Orthorhombic MnCoNi6 from first principles

The starting structure is that of Ni3Fe (Pmmn), with Fe replaced by equal parts of Mn and Co in one ordered arrangement.

Structure relaxed by PBEsol in the program VASP. Also run on that structure: r2SCAN (VASP). Relaxed separately: the machine-learned potential MACE-MPA-0.

Computing times, on virtual CPUs of a shared server
Method | k-points | One run
PBEsol (VASP) | 10×8×9 | 2.4 min on 12 CPUs
r2SCAN (VASP) | 10×8×9 | 6.8 min on 16 CPUs
MACE-MPA-0 | n/a | under 1 s on 1 CPU
One run is the wall time to compute the 8-atom cell from scratch, at fixed geometry with those k-points, plus any analysis of its bands, orbitals and charges, which differs between methods.

The density of states is a broadened average over interpolated bands, and can be 20% or more from the value at the Fermi level itself. The formation energy's elemental references include antiferromagnetic fcc Mn. Bulk MnCoNi6 was computed with parallel spins. At its relaxed geometry under PBEsol, one antiparallel start ends about 50 meV per magnetic atom higher, and no other order was tried.

data_MnCoNi6
_symmetry_space_group_name_H-M 'Pmm2'
_symmetry_Int_Tables_number 25
_cell_length_a 4.009
_cell_length_b 4.935
_cell_length_c 4.289
_cell_angle_alpha 90
_cell_angle_beta 90
_cell_angle_gamma 90
loop_
_atom_site_label
_atom_site_fract_x
_atom_site_fract_y
_atom_site_fract_z
Mn1 0.5 0 0.1681
Co1 0 0.5 0.8368
Ni1 0 0 0.8253
Ni2 0.5 0.5 0.1641
Ni3 0.5 0.2534 0.6674
Ni4 0 0.2555 0.3355

At 0 K, MACE-MPA-0 finds no imaginary vibration in a supercell of 64 atoms.

Property | PBEsol | MACE-MPA-0 | r2SCAN
Formation energy (eV/atom) | −0.023 | −0.038 | n/a
Spin moment per atom (μB) | 1.05 | n/a | 1.20
Volume per atom (Å³) | 10.61 | 11.17 | n/a
Bulk modulus (GPa) | n/a | 186 | n/a
Density of states at E_F (states/eV per atom) | 1.19 | n/a | 0.89

It has no band gap in PBEsol, and the states at the Fermi level are mainly Ni d.